Computed properties of Nb2CoAl3 (Cmmm)

Nb2CoAl3 was derived from Ti2CoAl3 (Cmmm; itself made from TiAl2 by substitution) by replacing Ti by Nb.

Method
The geometry is from PBEsol (VASP, 450 eV cutoff) under symmetry constraints. Values from the machine-learned potential MACE-MPA-0 follow a separate relaxation.

Computing times, on virtual CPUs of a shared Intel Xeon server
Method | k-points | One run
PBEsol (VASP) | 10×10×9 | not given
r2SCAN (VASP) | 10×10×9 | not given
MACE-MPA-0 | n/a | under 1 s on 1 CPU
PBEsol+DMFT (w2dynamics) | 10×8×10 | 16 min on 8 CPUs
One run is the wall time to compute the 6-atom cell from scratch, at fixed geometry with those k-points, plus any analysis of its bands, orbitals and charges, which differs between methods. DMFT's k-points and times are for primitive cells, which can have fewer atoms, and one run covers its bands and all the iterations of its loop.

The anisotropy is the energy with the spins across an axis, as a mean over such directions, less that with them along it. Here that axis is the orthorhombic axis of 11.99 Å. It is the spin-orbit part alone, with no dipolar or shape energy, for a perfectly ordered crystal at 0 K, from the magnetic force theorem on a finer k-mesh than the one listed (in the first method, 18×18×16). In tests on 17 metals, PBEsol gave the measured sign for 16, but came within a factor of two for only 10. Bulk Nb2CoAl3 was computed with parallel spins. At its relaxed geometry under PBEsol, one antiparallel start ends about 15 meV per magnetic atom higher, and no other order was tried.

Properties
Method | Formation energy (eV/atom) | Spin moment per atom (μB) | Volume per atom (Å³) | Magnetocrystalline anisotropy (positive for an easy axis), in meV/atom
PBEsol | −0.288 | 0.09 | 14.89 | 0.013
MACE-MPA-0 | −0.255 | n/a | 15.37 | n/a

It has no band gap in PBEsol, and the states at the Fermi level are mainly Co d and Nb d. r2SCAN in the program VASP disagrees on the spin moment per atom, giving 0.28 μB. Dynamical mean-field theory (PBEsol+DMFT in w2dynamics; U = 7.3 eV and J = 0.88 eV on Co d; U = 3 eV and J = 0.48 eV on Nb d) describes the paramagnet at 600 K. Such results depend on U and J. The paramagnet is a Fermi liquid. It has a mass enhancement of 1.6 and no large unscreened d moment.

Stability
At 0 K, MACE-MPA-0 finds no imaginary vibration in a supercell of 48 atoms.

Structure
data_Nb2CoAl3
_symmetry_space_group_name_H-M 'Cmmm'
_symmetry_Int_Tables_number 65
_cell_length_a 3.77
_cell_length_b 11.987
_cell_length_c 3.952
_cell_angle_alpha 90
_cell_angle_beta 90
_cell_angle_gamma 90
loop_
_atom_site_label
_atom_site_fract_x
_atom_site_fract_y
_atom_site_fract_z
Al1 0 0 0.5
Al2 0 0.3385 0.5
Nb1 0 0.1583 0
Co1 0 0.5 0